Relaxed structures: Rb2LiIrCl6

In Rb2LiIrCl6, every Rb atom was replaced by K, Cs or Tl. Each began in the structure of Rb2LiIrCl6, and the atoms and the lattice relaxed within its symmetry.

K2LiIrCl6 (I4/m), relaxed in SG4 (VASP):
{"group": "I4/m", "cell": {"a": 6.704, "c": 10.295}, "sites": [["Cl", "4e", 0, 0, 0.2719], ["Cl", "8h", 0.1883, 0.7055, 0.5], ["Ir", "2b", 0, 0, 0.5], ["K", "4d", 0, 0.5, 0.25], ["Li", "2a", 0, 0, 0]]}

K2LiIrCl6 (I4/m), relaxed in r2SCAN (our DFT code):
{"group": "I4/m", "cell": {"a": 6.741, "c": 10.293}, "sites": [["Cl", "4e", 0, 0, 0.2698], ["Cl", "8h", 0.1897, 0.7052, 0.5], ["Ir", "2b", 0, 0, 0.5], ["K", "4d", 0, 0.5, 0.25], ["Li", "2a", 0, 0, 0]]}

K2LiIrCl6 (I4/m), relaxed in HSE12s (our DFT code):
{"group": "I4/m", "cell": {"a": 6.745, "c": 10.361}, "sites": [["Cl", "4e", 0, 0, 0.2727], ["Cl", "8h", 0.188, 0.7065, 0.5], ["Ir", "2b", 0, 0, 0.5], ["K", "4d", 0, 0.5, 0.25], ["Li", "2a", 0, 0, 0]]}

K2LiIrCl6 (I4/m), relaxed in HSE06 (our DFT code):
{"group": "I4/m", "cell": {"a": 6.764, "c": 10.405}, "sites": [["Cl", "4e", 0, 0, 0.2733], ["Cl", "8h", 0.1882, 0.7069, 0.5], ["Ir", "2b", 0, 0, 0.5], ["K", "4d", 0, 0.5, 0.25], ["Li", "2a", 0, 0, 0]]}

Cs2LiIrCl6 (started in Fm-3m), unstable to distortion according to a learned potential, relaxed in SG4 (VASP):
{"group": "I4/mmm", "cell": {"a": 7.096, "c": 10.033}, "sites": [["Cl", "4e", 0, 0, 0.2654], ["Cl", "8h", 0.2345, 0.2345, 0.5], ["Cs", "4d", 0, 0.5, 0.25], ["Ir", "2b", 0, 0, 0.5], ["Li", "2a", 0, 0, 0]]}

Cs2LiIrCl6 (started in Fm-3m), unstable to distortion according to a learned potential, relaxed in r2SCAN (our DFT code):
{"group": "I4/mmm", "cell": {"a": 7.157, "c": 10.12}, "sites": [["Cl", "4e", 0, 0, 0.265], ["Cl", "8h", 0.2349, 0.2349, 0.5], ["Cs", "4d", 0, 0.5, 0.25], ["Ir", "2b", 0, 0, 0.5], ["Li", "2a", 0, 0, 0]]}

Cs2LiIrCl6 (started in Fm-3m), unstable to distortion according to a learned potential, relaxed in HSE12s (our DFT code):
{"group": "I4/mmm", "cell": {"a": 7.172, "c": 10.134}, "sites": [["Cl", "4e", 0, 0, 0.2668], ["Cl", "8h", 0.233, 0.233, 0.5], ["Cs", "4d", 0, 0.5, 0.25], ["Ir", "2b", 0, 0, 0.5], ["Li", "2a", 0, 0, 0]]}

Cs2LiIrCl6 (started in Fm-3m), unstable to distortion according to a learned potential, relaxed in HSE06 (our DFT code):
{"group": "I4/mmm", "cell": {"a": 7.2, "c": 10.169}, "sites": [["Cl", "4e", 0, 0, 0.2671], ["Cl", "8h", 0.2326, 0.2326, 0.5], ["Cs", "4d", 0, 0.5, 0.25], ["Ir", "2b", 0, 0, 0.5], ["Li", "2a", 0, 0, 0]]}

Tl2LiIrCl6 (I4/m), relaxed in SG4 (VASP):
{"group": "I4/m", "cell": {"a": 6.74, "c": 10.204}, "sites": [["Cl", "4e", 0, 0, 0.2706], ["Cl", "8h", 0.1974, 0.7151, 0.5], ["Ir", "2b", 0, 0, 0.5], ["Li", "2a", 0, 0, 0], ["Tl", "4d", 0, 0.5, 0.25]]}

Tl2LiIrCl6 (I4/m), relaxed in r2SCAN (our DFT code):
{"group": "I4/m", "cell": {"a": 6.852, "c": 10.158}, "sites": [["Cl", "4e", 0, 0, 0.2673], ["Cl", "8h", 0.2049, 0.7234, 0.5], ["Ir", "2b", 0, 0, 0.5], ["Li", "2a", 0, 0, 0], ["Tl", "4d", 0, 0.5, 0.25]]}

Tl2LiIrCl6 (I4/m), relaxed in HSE12s (our DFT code):
{"group": "I4/m", "cell": {"a": 6.858, "c": 10.292}, "sites": [["Cl", "4e", 0, 0, 0.2716], ["Cl", "8h", 0.2028, 0.724, 0.5], ["Ir", "2b", 0, 0, 0.5], ["Li", "2a", 0, 0, 0], ["Tl", "4d", 0, 0.5, 0.25]]}

Tl2LiIrCl6 (I4/m), relaxed in HSE06 (our DFT code):
{"group": "I4/m", "cell": {"a": 6.864, "c": 10.386}, "sites": [["Cl", "4e", 0, 0, 0.2731], ["Cl", "8h", 0.2007, 0.7218, 0.5], ["Ir", "2b", 0, 0, 0.5], ["Li", "2a", 0, 0, 0], ["Tl", "4d", 0, 0.5, 0.25]]}

K2LiIrCl6 (I4/m), held on the lattice of Rb2LiIrCl6, relaxed in PBEsol (our DFT code):
{"group": "I4/m", "cell": {"a": 6.929, "c": 9.835}, "sites": [["Cl", "4e", 0, 0, 0.2616], ["Cl", "8h", 0.1924, 0.7208, 0.5], ["Ir", "2b", 0, 0, 0.5], ["K", "4d", 0, 0.5, 0.25], ["Li", "2a", 0, 0, 0]]}

K2LiIrCl6 (I4/m), held on the lattice of Rb2LiIrCl6, relaxed in SG4 (VASP):
{"group": "I4/m", "cell": {"a": 6.975, "c": 9.861}, "sites": [["Cl", "4e", 0, 0, 0.2621], ["Cl", "8h", 0.1941, 0.7246, 0.5], ["Ir", "2b", 0, 0, 0.5], ["K", "4d", 0, 0.5, 0.25], ["Li", "2a", 0, 0, 0]]}

K2LiIrCl6 (I4/m), held on the lattice of Rb2LiIrCl6, relaxed in r2SCAN (our DFT code):
{"group": "I4/m", "cell": {"a": 7.008, "c": 9.914}, "sites": [["Cl", "4e", 0, 0, 0.2613], ["Cl", "8h", 0.195, 0.7233, 0.5], ["Ir", "2b", 0, 0, 0.5], ["K", "4d", 0, 0.5, 0.25], ["Li", "2a", 0, 0, 0]]}

K2LiIrCl6 (I4/m), held on the lattice of Rb2LiIrCl6, relaxed in HSE12s (our DFT code):
{"group": "I4/m", "cell": {"a": 7.028, "c": 9.925}, "sites": [["Cl", "4e", 0, 0, 0.2627], ["Cl", "8h", 0.1918, 0.7246, 0.5], ["Ir", "2b", 0, 0, 0.5], ["K", "4d", 0, 0.5, 0.25], ["Li", "2a", 0, 0, 0]]}

K2LiIrCl6 (I4/m), held on the lattice of Rb2LiIrCl6, relaxed in HSE06 (our DFT code):
{"group": "I4/m", "cell": {"a": 7.048, "c": 9.976}, "sites": [["Cl", "4e", 0, 0, 0.2634], ["Cl", "8h", 0.1917, 0.7248, 0.5], ["Ir", "2b", 0, 0, 0.5], ["K", "4d", 0, 0.5, 0.25], ["Li", "2a", 0, 0, 0]]}
